Magnetic moments of BaInCrF7 (C2/c)

The starting structure is that of BaCuInF7 (C2/c), with Cu replaced by Cr.

VASP relaxed the atoms and the lattice in PBE+U, with PBE PAW potentials (F, Cr_pv, In_d, Ba_sv_GW), a 520 eV cutoff, Gaussian smearing of 0.05 eV, U = 3.7 eV on Cr d and 4×4×4 k-points along the computed cell's own vectors. r2SCAN was run once at that geometry, with no U, from the same starting spins. Its potential for Cr has the 3p shell in the core. The spins are collinear and spin–orbit coupling is left out, so no moment has an orbital part. An atom's moment is the part within a sphere round it, so the atoms' moments needn't add up to the cell's. In a test, such moments on V to Ni lay typically 0.2 to 0.4 μB from measured ordered moments. In a test, a search of spin orders like the one below ended with antiparallel spins for three in four known antiferromagnets, and with parallel ones for seven in eight ferromagnets.

Computing times, on virtual CPUs of a shared Intel Xeon server
Method | k-points | Work | Runs | Total CPU time
PBE+U (VASP) | 4×4×4 | 1 cell of 20 atoms, relaxed | 5 | 4.4 h
r2SCAN (VASP) | 4×4×4 | 1 cell of 20 atoms, fixed geometry | 1 | 2.1 h
A total includes any relaxation, mostly from another method's geometry, and further runs for band edges, spin states, other properties or references, whose cells and meshes can differ.

The PBE+U formation energy is against the pure elements, each relaxed by the same method but with no U on Cr. It includes the fitted corrections of Wang et al. (2021) that the Materials Project uses: −0.462 eV for each F and −1.999 eV for each Cr. In a test on known compounds, such values lay typically 0.05 eV per atom from measured enthalpies, and over 0.18 in one case of ten. It doesn't show whether the crystal is stable against other compounds.

The crystal is monoclinic (C2/c). Its 20-atom cell in fractional coordinates:
a, b, c = 6.975, 6.975, 7.891 Å; α, β, γ = 114.51°, 114.51°, 90.28°
F 0.3387 0.0919 0.1776
F 0.0919 0.3387 0.6776
F 0.6613 0.9081 0.8224
F 0.9081 0.6613 0.3224
F 0.9043 0.0957 0.25
F 0.0957 0.9043 0.75
F 0.4975 0.7152 0.0019
F 0.5025 0.2848 0.9981
F 0.7152 0.4975 0.5019
F 0.7036 0.0077 0.4961
F 0.0077 0.7036 0.9961
F 0.9923 0.2964 0.0039
F 0.2848 0.5025 0.4981
F 0.2964 0.9923 0.5039
Cr 0.5 0 0
Cr 0 0.5 0.5
In 0 0 0.5
In 0 0 0
Ba 0.6142 0.3858 0.75
Ba 0.3858 0.6142 0.25

Spin moments in μB, in the same order of atoms:
PBE+U: 0.00 0.00 0.00 0.00 0.00 0.00 0.00 0.00 0.00 0.00 0.00 0.00 0.00 0.00 3.77 −3.77 0.00 0.00 0.00 0.00
r2SCAN: 0.00 0.00 0.00 0.00 0.00 0.00 0.00 0.00 0.00 0.00 0.00 0.00 0.00 0.00 3.74 −3.74 0.00 0.00 0.00 0.00

Property | Method and value
Net spin moment of the 20-atom cell | PBE+U gives 0.00 μB, r2SCAN gives 0.00 μB
Formation energy | PBE+U gives −3.262 eV/atom
Volume | PBE+U gives 15.53 Å³ per atom

In PBE+U the state given has antiparallel spins that cancel, and a gap at the computed k-points. Its spins started with sizes of 4 μB on Cr. The crystal was first relaxed from a start with parallel spins, and one other pattern of signs was then tried at that geometry. That lay 3 meV per atom of Cr below the first state, so it was relaxed in its turn and is the one given. The first had parallel spins, with a net moment of 8.00 μB for this cell. So small a difference leaves the true order open. The relaxation kept the symmetry of the atoms and their starting spins. Any distortions of under 0.02 Å were then averaged out.